Relaxed structures: Al3Ga3S6TeSe2

Biaxial strain was applied to Al3Ga3S6TeSe2 in the (001) plane. Positive strain is tensile. Indices refer to the conventional cell of the ordered crystal (Cm). The atoms and the rest of the lattice relaxed, so that the only stress is the imposed one.

Al3Ga3S6TeSe2 (Cm), +1% biaxial strain in the (001) plane, relaxed in HSE06 (VASP):
{"group": "Cm", "cell": {"a": 12.999, "b": 11.26, "c": 5.425, "beta": 114.35}, "sites": [["Al", "2a", 0.3289, 0.5, 0.8289], ["Al", "4b", 0.3393, 0.167, 0.8408], ["Ga", "2a", 0.1682, 0, 0.1662], ["Ga", "4b", 0.1599, 0.3326, 0.1631], ["S", "2a", 0.1707, 0.5, 0.4281], ["S", "2a", 0.3304, 0, 0.0788], ["S", "4b", 0.1814, 0.1661, 0.4371], ["S", "4b", 0.3207, 0.3338, 0.0685], ["Se", "4b", 0, 0.3346, 0.7557], ["Te", "2a", 0.4993, 0.5, 0.7177]]}

Al3Ga3S6TeSe2 (Cm), +1% biaxial strain in the (001) plane, relaxed in PBEsol (GPAW):
{"group": "Cm", "cell": {"a": 12.836, "b": 11.21, "c": 5.349, "beta": 114.42}, "sites": [["Al", "2a", 0.3294, 0.5, 0.8289], ["Al", "4b", 0.3399, 0.1668, 0.84], ["Ga", "2a", 0.1673, 0, 0.1641], ["Ga", "4b", 0.1597, 0.3327, 0.1611], ["S", "2a", 0.1642, 0.5, 0.4317], ["S", "2a", 0.3367, 0, 0.0934], ["S", "4b", 0.1747, 0.1662, 0.4411], ["S", "4b", 0.3275, 0.3338, 0.0835], ["Se", "4b", 0.4998, 0.1653, 0.7384], ["Te", "2a", 0.4992, 0.5, 0.7036]]}

Al3Ga3S6TeSe2 (Cm), +1% biaxial strain in the (001) plane, relaxed in r2SCAN (VASP):
{"group": "Cm", "cell": {"a": 12.958, "b": 11.268, "c": 5.396, "beta": 114.34}, "sites": [["Al", "2a", 0.3286, 0.5, 0.8293], ["Al", "4b", 0.3395, 0.1669, 0.841], ["Ga", "2a", 0.168, 0, 0.166], ["Ga", "4b", 0.1599, 0.3325, 0.1625], ["S", "2a", 0.1693, 0.5, 0.4283], ["S", "2a", 0.3317, 0, 0.0819], ["S", "4b", 0.1803, 0.1662, 0.4377], ["S", "4b", 0.322, 0.3336, 0.0712], ["Se", "4b", 0.0001, 0.3348, 0.7522], ["Te", "2a", 0.4992, 0.5, 0.7151]]}

Al3Ga3S6TeSe2 (Cm), +2% biaxial strain in the (001) plane, relaxed in HSE06 (VASP):
{"group": "Cm", "cell": {"a": 13.047, "b": 11.372, "c": 5.39, "beta": 113.6}, "sites": [["Al", "2a", 0.3286, 0.5, 0.8279], ["Al", "4b", 0.3391, 0.1671, 0.8401], ["Ga", "2a", 0.1676, 0, 0.1666], ["Ga", "4b", 0.1594, 0.3326, 0.1638], ["S", "2a", 0.172, 0.5, 0.4293], ["S", "2a", 0.3287, 0, 0.075], ["S", "4b", 0.1829, 0.1662, 0.4382], ["S", "4b", 0.3192, 0.3339, 0.0652], ["Se", "4b", 0.0009, 0.3343, 0.7585], ["Te", "2a", 0.0001, 0, 0.7199]]}

Al3Ga3S6TeSe2 (Cm), +2% biaxial strain in the (001) plane, relaxed in PBEsol (GPAW):
{"group": "Cm", "cell": {"a": 12.896, "b": 11.321, "c": 5.306, "beta": 113.69}, "sites": [["Al", "2a", 0.3292, 0.5, 0.8281], ["Al", "4b", 0.34, 0.1669, 0.8395], ["Ga", "2a", 0.1666, 0, 0.1641], ["Ga", "4b", 0.1591, 0.3326, 0.1617], ["S", "2a", 0.1656, 0.5, 0.4333], ["S", "2a", 0.3349, 0, 0.0899], ["S", "4b", 0.1764, 0.1662, 0.4427], ["S", "4b", 0.3258, 0.3338, 0.0805], ["Se", "4b", 0.0006, 0.3344, 0.7405], ["Te", "2a", 0.4998, 0.5, 0.7049]]}

Al3Ga3S6TeSe2 (Cm), +2% biaxial strain in the (001) plane, relaxed in r2SCAN (VASP):
{"group": "Cm", "cell": {"a": 13.012, "b": 11.38, "c": 5.357, "beta": 113.6}, "sites": [["Al", "2a", 0.3284, 0.5, 0.8285], ["Al", "4b", 0.3394, 0.167, 0.8404], ["Ga", "2a", 0.1675, 0, 0.1662], ["Ga", "4b", 0.1593, 0.3326, 0.1629], ["S", "2a", 0.1706, 0.5, 0.4298], ["S", "2a", 0.3301, 0, 0.0785], ["S", "4b", 0.1818, 0.1663, 0.4389], ["S", "4b", 0.3204, 0.3337, 0.0683], ["Se", "4b", 0.0008, 0.3346, 0.7545], ["Te", "2a", 0.4999, 0.5, 0.717]]}

Al3Ga3S6TeSe2 (Cm), +3% biaxial strain in the (001) plane, relaxed in HSE06 (VASP):
{"group": "Cm", "cell": {"a": 13.095, "b": 11.483, "c": 5.358, "beta": 112.87}, "sites": [["Al", "2a", 0.3282, 0.5, 0.8267], ["Al", "4b", 0.339, 0.1672, 0.8393], ["Ga", "2a", 0.167, 0, 0.1672], ["Ga", "4b", 0.1591, 0.3325, 0.1647], ["S", "2a", 0.1733, 0.5, 0.4302], ["S", "2a", 0.327, 0, 0.071], ["S", "4b", 0.1844, 0.1662, 0.4391], ["S", "4b", 0.3177, 0.334, 0.0617], ["Se", "4b", 0.0017, 0.3341, 0.7616], ["Te", "2a", 0.0009, 0, 0.7222]]}

Al3Ga3S6TeSe2 (Cm), +3% biaxial strain in the (001) plane, relaxed in PBEsol (GPAW):
{"group": "Cm", "cell": {"a": 12.955, "b": 11.432, "c": 5.262, "beta": 112.93}, "sites": [["Al", "2a", 0.3291, 0.5, 0.8271], ["Al", "4b", 0.34, 0.167, 0.839], ["Ga", "2a", 0.166, 0, 0.1644], ["Ga", "4b", 0.1586, 0.3326, 0.1622], ["S", "2a", 0.1669, 0.5, 0.4349], ["S", "2a", 0.3331, 0, 0.0865], ["S", "4b", 0.178, 0.1662, 0.4442], ["S", "4b", 0.3242, 0.334, 0.0774], ["Se", "4b", 0.0014, 0.3342, 0.7426], ["Te", "2a", 0.0005, 0, 0.7063]]}

Al3Ga3S6TeSe2 (Cm), +3% biaxial strain in the (001) plane, relaxed in r2SCAN (VASP):
{"group": "Cm", "cell": {"a": 13.067, "b": 11.491, "c": 5.321, "beta": 112.87}, "sites": [["Al", "2a", 0.3282, 0.5, 0.8276], ["Al", "4b", 0.3392, 0.1672, 0.8397], ["Ga", "2a", 0.1673, 0, 0.167], ["Ga", "4b", 0.1587, 0.3326, 0.1633], ["S", "2a", 0.172, 0.5, 0.4308], ["S", "2a", 0.3286, 0, 0.075], ["S", "4b", 0.1832, 0.1663, 0.44], ["S", "4b", 0.3189, 0.3339, 0.0651], ["Se", "4b", 0.0014, 0.3343, 0.757], ["Te", "2a", 0.0008, 0, 0.7194]]}

Al3Ga3S6TeSe2 (Cm), +3% biaxial strain in the (001) plane, other dimensions held, relaxed in HSE06 (VASP):
{"group": "Cm", "cell": {"a": 13.113, "b": 11.483, "c": 5.488, "beta": 113.59}, "sites": [["Al", "2a", 0.3274, 0.5, 0.8265], ["Al", "4b", 0.3379, 0.1672, 0.8391], ["Ga", "2a", 0.1683, 0, 0.1685], ["Ga", "4b", 0.1602, 0.3326, 0.1661], ["S", "2a", 0.1745, 0.5, 0.427], ["S", "2a", 0.326, 0, 0.0662], ["S", "4b", 0.1856, 0.1662, 0.4358], ["S", "4b", 0.3165, 0.334, 0.0566], ["Se", "4b", 0.0014, 0.3342, 0.7687], ["Te", "2a", 0.0008, 0, 0.7293]]}

Al3Ga3S6TeSe2 (Cm), +3% biaxial strain in the (001) plane, other dimensions held, relaxed in PBEsol (GPAW):
{"group": "Cm", "cell": {"a": 12.938, "b": 11.432, "c": 5.417, "beta": 113.66}, "sites": [["Al", "2a", 0.3279, 0.5, 0.8264], ["Al", "4b", 0.3386, 0.167, 0.8383], ["Ga", "2a", 0.1671, 0, 0.166], ["Ga", "4b", 0.1599, 0.3327, 0.1645], ["S", "2a", 0.1678, 0.5, 0.4307], ["S", "2a", 0.3323, 0, 0.0807], ["S", "4b", 0.1787, 0.1661, 0.4396], ["S", "4b", 0.3234, 0.334, 0.0716], ["Se", "4b", 0.0015, 0.3342, 0.7518], ["Te", "2a", 0.0007, 0, 0.7145]]}

Al3Ga3S6TeSe2 (Cm), +3% biaxial strain in the (001) plane, other dimensions held, relaxed in r2SCAN (VASP):
{"group": "Cm", "cell": {"a": 13.07, "b": 11.491, "c": 5.464, "beta": 113.6}, "sites": [["Al", "2a", 0.3273, 0.5, 0.8271], ["Al", "4b", 0.338, 0.167, 0.8393], ["Ga", "2a", 0.1681, 0, 0.168], ["Ga", "4b", 0.16, 0.3327, 0.1654], ["S", "2a", 0.1731, 0.5, 0.4276], ["S", "2a", 0.3275, 0, 0.0698], ["S", "4b", 0.1843, 0.1663, 0.4362], ["S", "4b", 0.3179, 0.3339, 0.0597], ["Se", "4b", 0.0014, 0.3345, 0.7651], ["Te", "2a", 0.0007, 0, 0.7262]]}
